Ga5AlP3As3 (Pm)

The starting structure is that of GaAs (F-43m), with 1/6 of the Ga replaced by Al and 1/2 of the As replaced by P in one ordered arrangement.

How was it computed?
PBE: plane-wave DFT (VASP), gave the structure
HSE06@PBE: hybrid DFT (GPAW), at the PBE geometry
PET-OMAD-S+D3(BJ): machine-learned potential, relaxed for itself

Computing times, on virtual CPUs of a shared server
Method | k-points | One run
PBE (VASP) | 5×6×2 | not given
MS2 (GPAW) | 5×6×2 | 2.1 min on 2 CPUs
HSE06@PBE (GPAW) | 3×4×1 | 50 s on 2 CPUs
PET-OMAD-S+D3(BJ) | n/a | under 1 s on 1 CPU
One run is the wall time to compute the 12-atom cell from scratch, at fixed geometry with those k-points, plus any analysis of its bands, orbitals and charges, which differs between methods.

The formation energy's elemental references include orthorhombic P.

What does the calculation predict?
Band gap (eV): PBE gives 0.95, HSE06@PBE gives 1.74
Formation energy (eV/atom): PBE gives −0.404, PET-OMAD-S+D3(BJ) gives −0.336
Volume per atom (Å³): PBE gives 22.22, PET-OMAD-S+D3(BJ) gives 20.78
Bulk modulus (GPa): PET-OMAD-S+D3(BJ) gives 77
Harmonic-mean electron mass (m_e): PBE gives 0.072
Harmonic-mean hole mass (m_e): PBE gives 0.16

In PBE the gap is direct; the conduction edge is mainly Ga s and P s.

What is known of its stability?
At 0 K, PET-OMAD-S+D3(BJ) finds no imaginary vibration in a supercell of 48 atoms.

Where are the atoms?
The crystal is monoclinic (Pm). Its primitive cell in extended XYZ format, in Å:
12
Lattice="0 -0.0003 5.6138 3.9787 0 0 0 11.9377 0" pbc="T T T"
Al 0 0.017 0.053
P 0 1.995 1.398
P 1.989 3.937 4.211
P 0 9.984 1.406
Ga 1.989 2.042 2.761
Ga 0 3.907 5.566
Ga 1.989 5.894 2.853
Ga 0 8.019 0.046
Ga 1.989 9.964 2.757
As 1.989 0.029 4.215
As 0 5.933 1.398
As 1.989 7.965 4.211

Al has 2 As at 2.46 and 2 P at 2.39 Å.